Relaxed structures: Zr3Ni4Si2

Films of Zr3Ni4Si2 with (10-10) faces were cut to different thicknesses. Each has the bulk's composition, and bare surfaces. Indices refer to the conventional cell of the ordered crystal (P-62m). The in-plane lattice was held at the bulk's, and all atoms relaxed.

Zr3Ni4Si2 (P-62m), relaxed in PBEsol:
{"group": "P-62m", "cell": {"a": 6.29, "c": 3.798}, "sites": [["Ni", "1a", 0, 0, 0], ["Ni", "3g", 0, 0.7557, 0.5], ["Si", "2d", "1/3", "2/3", 0.5], ["Zr", "3f", 0, 0.3933, 0]]}

Zr3Ni4Si2 (P-62m), relaxed in r2SCAN+rVV10:
{"group": "P-62m", "cell": {"a": 6.306, "c": 3.819}, "sites": [["Ni", "1a", 0, 0, 0], ["Ni", "3g", 0, 0.7559, 0.5], ["Si", "2d", "1/3", "2/3", 0.5], ["Zr", "3f", 0, 0.3928, 0]]}

The (10-10) surface of Zr3Ni4Si2 (P-62m), 5.4 Å film, relaxed in r2SCAN:
9
Lattice="6.3268 0 0 0 3.8238 0 0 0 17.2852" pbc="T T F"
Zr 1.877 0 6.571
Si 6.279 1.912 6.732
Ni 3.978 1.912 7.425
Ni 3.156 0 8.643
Zr 5.697 0 8.643
Ni 1.678 1.912 8.643
Ni 3.978 1.912 9.86
Si 6.279 1.912 10.554
Zr 1.877 0 10.714

The (10-10) surface of Zr3Ni4Si2 (P-62m), 5.4 Å film, relaxed in PBEsol:
9
Lattice="6.2901 0 0 0 3.7981 0 0 0 17.2852" pbc="T T F"
Zr 1.88 0 6.578
Si 6.234 1.899 6.735
Ni 3.953 1.899 7.424
Ni 3.136 0 8.643
Zr 5.669 0 8.643
Ni 1.656 1.899 8.643
Ni 3.953 1.899 9.861
Si 6.234 1.899 10.551
Zr 1.88 0 10.707

The (10-10) surface of Zr3Ni4Si2 (P-62m), 5.4 Å film, relaxed in r2SCAN+rVV10:
9
Lattice="6.3063 0 0 0 3.8184 0 0 0 17.2852" pbc="T T F"
Zr 1.88 0 6.568
Si 6.255 1.909 6.729
Ni 3.96 1.909 7.426
Ni 3.143 0 8.643
Zr 5.681 0 8.643
Ni 1.67 1.909 8.643
Ni 3.96 1.909 9.859
Si 6.255 1.909 10.556
Zr 1.88 0 10.718

The (10-10) surface of Zr3Ni4Si2 (P-62m), 10.9 Å film, relaxed in r2SCAN:
18
Lattice="6.3268 0 0 0 3.8238 0 0 0 22.7328" pbc="T T F"
Zr 1.981 0 6.618
Si 0.003 1.912 6.627
Ni 3.971 1.912 7.546
Zr 5.685 0 8.472
Ni 1.63 1.912 8.57
Ni 3.165 0 8.754
Ni 3.914 1.912 10.082
Si 6.281 1.912 10.369
Zr 1.841 0 10.863
Zr 5.004 0 11.869
Si 3.118 1.912 12.364
Ni 0.751 1.912 12.651
Ni 0.001 0 13.979
Ni 4.793 1.912 14.162
Zr 2.521 0 14.261
Ni 0.808 1.912 15.187
Zr 5.144 0 16.114
Si 3.166 1.912 16.106

The (10-10) surface of Zr3Ni4Si2 (P-62m), 10.9 Å film, relaxed in PBEsol:
18
Lattice="6.2901 0 0 0 3.7981 0 0 0 22.7328" pbc="T T F"
Zr 1.977 0 6.64
Si 6.281 1.899 6.648
Ni 3.954 1.899 7.555
Zr 5.656 0 8.497
Ni 1.617 1.899 8.578
Ni 3.145 0 8.767
Ni 3.889 1.899 10.085
Si 6.246 1.899 10.375
Zr 1.831 0 10.867
Zr 4.976 0 11.866
Si 3.101 1.899 12.358
Ni 0.744 1.899 12.648
Ni 0 0 13.966
Zr 2.511 0 14.236
Ni 4.762 1.899 14.155
Ni 0.809 1.899 15.178
Zr 5.122 0 16.093
Si 3.136 1.899 16.085

The (10-10) surface of Zr3Ni4Si2 (P-62m), 10.9 Å film, relaxed in r2SCAN+rVV10:
18
Lattice="6.3063 0 0 0 3.8184 0 0 0 22.7328" pbc="T T F"
Zr 1.988 0 6.624
Si 0.003 1.909 6.632
Ni 3.956 1.909 7.555
Zr 5.669 0 8.478
Ni 1.625 1.909 8.58
Ni 3.154 0 8.764
Ni 3.896 1.909 10.084
Si 6.257 1.909 10.371
Zr 1.831 0 10.866
Zr 4.984 0 11.867
Si 3.104 1.909 12.362
Ni 0.743 1.909 12.649
Ni 0.001 0 13.969
Ni 4.778 1.909 14.152
Zr 2.516 0 14.255
Ni 0.803 1.909 15.177
Zr 5.141 0 16.109
Si 3.156 1.909 16.101

The (10-10) surface of Zr3Ni4Si2 (P-62m), 16.3 Å film, relaxed in r2SCAN:
27
Lattice="6.3268 0 0 0 3.8238 0 0 0 28.1805" pbc="T T F"
Zr 1.979 0 6.575
Si 0.001 1.912 6.619
Ni 3.992 1.912 7.495
Zr 5.697 0 8.481
Ni 1.644 1.912 8.549
Ni 3.181 0 8.687
Ni 3.931 1.912 10.026
Si 6.292 1.912 10.38
Zr 1.874 0 10.795
Zr 5.058 0 11.913
Si 3.142 1.912 12.276
Ni 0.742 1.912 12.73
Zr 2.458 0 14.09
Ni 6.292 0 14.09
Ni 4.76 1.912 14.09
Ni 0.742 1.912 15.45
Si 3.142 1.912 15.904
Zr 5.058 0 16.267
Zr 1.874 0 17.386
Si 6.292 1.912 17.8
Ni 3.931 1.912 18.154
Ni 3.181 0 19.494
Ni 1.644 1.912 19.631
Zr 5.697 0 19.699
Ni 3.992 1.912 20.686
Zr 1.979 0 21.605
Si 0.001 1.912 21.561

The (10-10) surface of Zr3Ni4Si2 (P-62m), 16.3 Å film, relaxed in PBEsol:
27
Lattice="6.2901 0 0 0 3.7981 0 0 0 28.1805" pbc="T T F"
Zr 1.977 0 6.614
Si 6.282 1.899 6.657
Ni 3.972 1.899 7.523
Zr 5.667 0 8.521
Ni 1.63 1.899 8.575
Ni 3.161 0 8.719
Ni 3.908 1.899 10.047
Si 6.257 1.899 10.402
Zr 1.86 0 10.818
Zr 5.027 0 11.922
Si 3.123 1.899 12.286
Ni 0.736 1.899 12.742
Zr 2.448 0 14.09
Ni 6.255 0 14.09
Ni 4.734 1.899 14.09
Ni 0.736 1.899 15.439
Si 3.123 1.899 15.894
Zr 5.027 0 16.258
Zr 1.86 0 17.362
Si 6.257 1.899 17.779
Ni 3.908 1.899 18.133
Ni 3.161 0 19.461
Ni 1.63 1.899 19.606
Zr 5.667 0 19.659
Ni 3.972 1.899 20.658
Si 6.282 1.899 21.524
Zr 1.977 0 21.566

The (10-10) surface of Zr3Ni4Si2 (P-62m), 16.3 Å film, relaxed in r2SCAN+rVV10:
27
Lattice="6.3063 0 0 0 3.8184 0 0 0 28.1805" pbc="T T F"
Zr 1.989 0 6.589
Si 0.002 1.909 6.632
Ni 3.977 1.909 7.513
Zr 5.681 0 8.496
Ni 1.64 1.909 8.568
Ni 3.171 0 8.706
Ni 3.915 1.909 10.037
Si 6.269 1.909 10.391
Zr 1.865 0 10.806
Zr 5.039 0 11.919
Si 3.13 1.909 12.282
Ni 0.735 1.909 12.737
Zr 2.449 0 14.09
Ni 6.269 0 14.09
Ni 4.746 1.909 14.09
Ni 0.735 1.909 15.443
Si 3.13 1.909 15.898
Zr 5.039 0 16.262
Zr 1.865 0 17.374
Si 6.269 1.909 17.79
Ni 3.915 1.909 18.144
Ni 3.171 0 19.474
Ni 1.64 1.909 19.612
Zr 5.681 0 19.684
Ni 3.977 1.909 20.668
Si 0.002 1.909 21.548
Zr 1.989 0 21.591

The (10-10) surface of Zr3Ni4Si2 (P-62m), 21.8 Å film, relaxed in r2SCAN:
36
Lattice="6.3268 0 0 0 3.8238 0 0 0 33.6281" pbc="T T F"
Zr 1.984 0 6.562
Si 0.006 1.912 6.604
Ni 3.997 1.912 7.481
Zr 5.702 0 8.466
Ni 1.648 1.912 8.535
Ni 3.186 0 8.674
Ni 3.936 1.912 10.013
Si 6.298 1.912 10.365
Zr 1.878 0 10.785
Zr 5.057 0 11.891
Si 3.146 1.912 12.268
Ni 0.756 1.912 12.708
Ni 6.304 0 14.047
Zr 2.466 0 14.087
Ni 4.763 1.912 14.077
Ni 0.753 1.912 15.406
Si 3.15 1.912 15.909
Zr 5.075 0 16.214
Zr 1.912 0 17.414
Si 6.313 1.912 17.719
Ni 3.916 1.912 18.222
Zr 5.629 0 19.541
Ni 3.141 0 19.581
Ni 1.599 1.912 19.551
Ni 3.919 1.912 20.92
Si 6.309 1.912 21.36
Zr 1.893 0 21.738
Zr 5.042 0 22.843
Si 3.135 1.912 23.263
Ni 0.772 1.912 23.615
Ni 0.022 0 24.954
Ni 4.812 1.912 25.093
Zr 2.539 0 25.162
Ni 0.834 1.912 26.147
Si 3.169 1.912 27.024
Zr 5.147 0 27.066

The (10-10) surface of Zr3Ni4Si2 (P-62m), 21.8 Å film, relaxed in PBEsol:
36
Lattice="6.2901 0 0 0 3.7981 0 0 0 33.6281" pbc="T T F"
Zr 1.981 0 6.616
Si 6.288 1.899 6.659
Ni 3.977 1.899 7.525
Zr 5.673 0 8.522
Ni 1.635 1.899 8.577
Ni 3.166 0 8.722
Ni 3.912 1.899 10.049
Si 6.263 1.899 10.402
Zr 1.865 0 10.824
Zr 5.026 0 11.916
Si 3.127 1.899 12.293
Ni 0.748 1.899 12.737
Zr 2.456 0 14.103
Ni 6.268 0 14.066
Ni 4.738 1.899 14.092
Ni 0.748 1.899 15.414
Si 3.131 1.899 15.914
Zr 5.043 0 16.223
Zr 1.898 0 17.405
Si 6.276 1.899 17.715
Ni 3.893 1.899 18.214
Zr 5.602 0 19.525
Ni 1.593 1.899 19.536
Ni 3.123 0 19.563
Ni 3.893 1.899 20.891
Si 6.272 1.899 21.335
Zr 1.881 0 21.712
Zr 5.01 0 22.804
Si 3.118 1.899 23.226
Ni 0.767 1.899 23.579
Ni 0.021 0 24.906
Zr 2.528 0 25.106
Ni 4.78 1.899 25.051
Ni 0.832 1.899 26.103
Zr 5.126 0 27.012
Si 3.143 1.899 26.97

The (10-10) surface of Zr3Ni4Si2 (P-62m), 21.8 Å film, relaxed in r2SCAN+rVV10:
36
Lattice="6.3063 0 0 0 3.8184 0 0 0 33.6281" pbc="T T F"
Zr 1.993 0 6.585
Si 0.008 1.909 6.626
Ni 3.982 1.909 7.508
Zr 5.687 0 8.49
Ni 1.645 1.909 8.563
Ni 3.176 0 8.702
Ni 3.92 1.909 10.032
Si 6.276 1.909 10.384
Zr 1.87 0 10.806
Zr 5.038 0 11.905
Si 3.133 1.909 12.283
Ni 0.749 1.909 12.724
Zr 2.457 0 14.097
Ni 6.282 0 14.056
Ni 4.749 1.909 14.085
Ni 0.748 1.909 15.408
Si 3.138 1.909 15.912
Zr 5.057 0 16.217
Zr 1.904 0 17.411
Si 6.292 1.909 17.716
Ni 3.901 1.909 18.22
Zr 5.61 0 19.532
Ni 1.596 1.909 19.543
Ni 3.129 0 19.572
Ni 3.903 1.909 20.904
Si 6.287 1.909 21.345
Zr 1.885 0 21.723
Zr 5.023 0 22.822
Si 3.123 1.909 23.244
Ni 0.766 1.909 23.596
Ni 0.023 0 24.926
Zr 2.534 0 25.138
Ni 4.798 1.909 25.065
Ni 0.829 1.909 26.12
Zr 5.147 0 27.043
Si 3.161 1.909 27.002
